Relaxed structures: Nb2PtPd9

One point defect at a time was put into Nb2PtPd9: Nb vacancy; Pd vacancy (site 3 of 4). The perfect cell has 24 atoms. Its lattice was held, and the atoms relaxed.

A neutral Nb vacancy in Nb2PtPd9 (P4/mmm), 24-atom cell, relaxed in r2SCAN:
{"group": "I4mm", "cell": {"a": 5.566, "c": 23.567}, "sites": [["Nb", "2a", 0, 0, 0.1718], ["Nb", "2a", 0, 0, 0.3394], ["Nb", "2a", 0, 0, 0.6638], ["Pd", "4b", 0, 0.5, 0.1672], ["Pd", "4b", 0, 0.5, 0.3312], ["Pd", "4b", 0, 0.5, 0.4999], ["Pd", "8c", 0.2486, 0.2486, 0.9128], ["Pd", "8c", 0.2491, 0.2491, 0.0863], ["Pd", "8c", 0.2492, 0.2492, 0.7496], ["Pt", "2a", 0, 0, 0.4977], ["Pt", "2a", 0, 0, 0.9988]]}

A neutral Nb vacancy in Nb2PtPd9 (P4/mmm), 24-atom cell, relaxed in PBEsol:
{"group": "I4mm", "cell": {"a": 5.527, "c": 23.388}, "sites": [["Nb", "2a", 0, 0, 0.1709], ["Nb", "2a", 0, 0, 0.3384], ["Nb", "2a", 0, 0, 0.6644], ["Pd", "4b", 0, 0.5, 0.1671], ["Pd", "4b", 0, 0.5, 0.3316], ["Pd", "4b", 0, 0.5, 0.4997], ["Pd", "8c", 0.2482, 0.2482, 0.9132], ["Pd", "8c", 0.2492, 0.2492, 0.7499], ["Pd", "8c", 0.2492, 0.2492, 0.0858], ["Pt", "2a", 0, 0, 0.4977], ["Pt", "2a", 0, 0, 0.9988]]}

A neutral Pd vacancy (site 3 of 4) in Nb2PtPd9 (P4/mmm), 24-atom cell, relaxed in r2SCAN:
{"group": "I4mm", "cell": {"a": 5.566, "c": 23.567}, "sites": [["Nb", "4b", 0, 0.5, 0.1632], ["Nb", "4b", 0, 0.5, 0.3369], ["Pd", "2a", 0, 0, 0.1702], ["Pd", "2a", 0, 0, 0.499], ["Pd", "2a", 0, 0, 0.6698], ["Pd", "2a", 0, 0, 0.8315], ["Pd", "2a", 0, 0, 0.9992], ["Pd", "8c", 0.245, 0.245, 0.411], ["Pd", "8c", 0.2472, 0.2472, 0.2525], ["Pd", "8c", 0.2499, 0.2499, 0.5867], ["Pt", "4b", 0, 0.5, 0.4988]]}

A neutral Pd vacancy (site 3 of 4) in Nb2PtPd9 (P4/mmm), 24-atom cell, relaxed in PBEsol:
{"group": "I4mm", "cell": {"a": 5.527, "c": 23.388}, "sites": [["Nb", "4b", 0, 0.5, 0.1636], ["Nb", "4b", 0, 0.5, 0.3368], ["Pd", "2a", 0, 0, 0.1698], ["Pd", "2a", 0, 0, 0.4991], ["Pd", "2a", 0, 0, 0.6692], ["Pd", "2a", 0, 0, 0.8318], ["Pd", "2a", 0, 0, 0.9992], ["Pd", "8c", 0.2452, 0.2452, 0.4115], ["Pd", "8c", 0.2474, 0.2474, 0.2523], ["Pd", "8c", 0.25, 0.25, 0.5863], ["Pt", "4b", 0, 0.5, 0.4989]]}
